Orthorhombic SnPd4In from first principles

This crystal was modelled from AuAg4In (Cmmm) by replacing Ag by Pd, then replacing Au by Sn.

r2SCAN: meta-GGA DFT (our DFT code), gave the structure
HSE06: hybrid DFT (our DFT code), relaxed for itself
PBEsol: plane-wave DFT (our DFT code), relaxed for itself
RPA@r2SCAN: random-phase approximation (VASP), at the r2SCAN geometry

Computing times, on virtual CPUs of a shared AMD EPYC server
Method | k-points | One run
r2SCAN (our DFT code) | 11×11×10 | 2.1 min on 1 CPU
r2SCAN (VASP) | 11×11×10 | not given
PBEsol (our DFT code) | 11×11×10 | 73 s on 1 CPU
OFR2 (VASP) | 11×11×10 | not given
r2SCAN+rVV10 (our DFT code) | 11×11×10 | 64 s on 1 CPU
HSEsol (our DFT code) | 9×9×8 | 50 s on 8 CPUs
HSE06 (our DFT code) | 9×9×8 | 47 s on 8 CPUs
RPA@r2SCAN (VASP) | n/a | not given
One run is the wall time to compute the 6-atom cell from scratch, at fixed geometry with those k-points, plus any analysis of its bands, orbitals and charges, which differs between methods. The RPA's time for a cell covers about twenty starts of its program, on the primitive cell and several k-meshes, which count as one run.

The cell's proportions changed by 45% as it relaxed. A machine-learned potential finds that this structure, once disturbed, distorts and gains at least 13 meV per atom. The RPA's numerical error is about 5 meV per atom in a crystal with a clear gap and 15 in one without, or at times three times that, so it doesn't resolve smaller differences. HSE06 tends to make a metal's bands too wide and its moments too large, so a GGA is often nearer to measurement. The density of states is a broadened average over interpolated bands, and can be 20% or more from the value at the Fermi level itself.

{"space_group": "Cmmm (No. 65)", "abc_angstrom": [4.735, 8.902, 4.732], "angles": [90, 90, 90], "sites": [["Pd", "4i", 0, 0.3391, 0], ["Pd", "4j", 0, 0.1609, 0.5], ["In", "2c", 0, 0.5, 0.5], ["Sn", "2a", 0, 0, 0]]}

Property | Method and value
Formation energy (eV/atom) | r2SCAN gives −0.476, HSE06 gives −0.652, PBEsol gives −0.471, RPA@r2SCAN gives −0.536
Volume per atom (Å³) | r2SCAN gives 16.62, HSE06 gives 16.61, PBEsol gives 16.28
Density of states at E_F (states/eV per atom) | r2SCAN gives 0.37, HSE06 gives 0.31, PBEsol gives 0.40
Highest phonon at Γ (cm⁻¹) | HSE06 gives 189, PBEsol gives 197

It has no band gap in r2SCAN. It has none in HSEsol or HSE06 either.

At 0 K, r2SCAN finds almost no stiffness against one strain.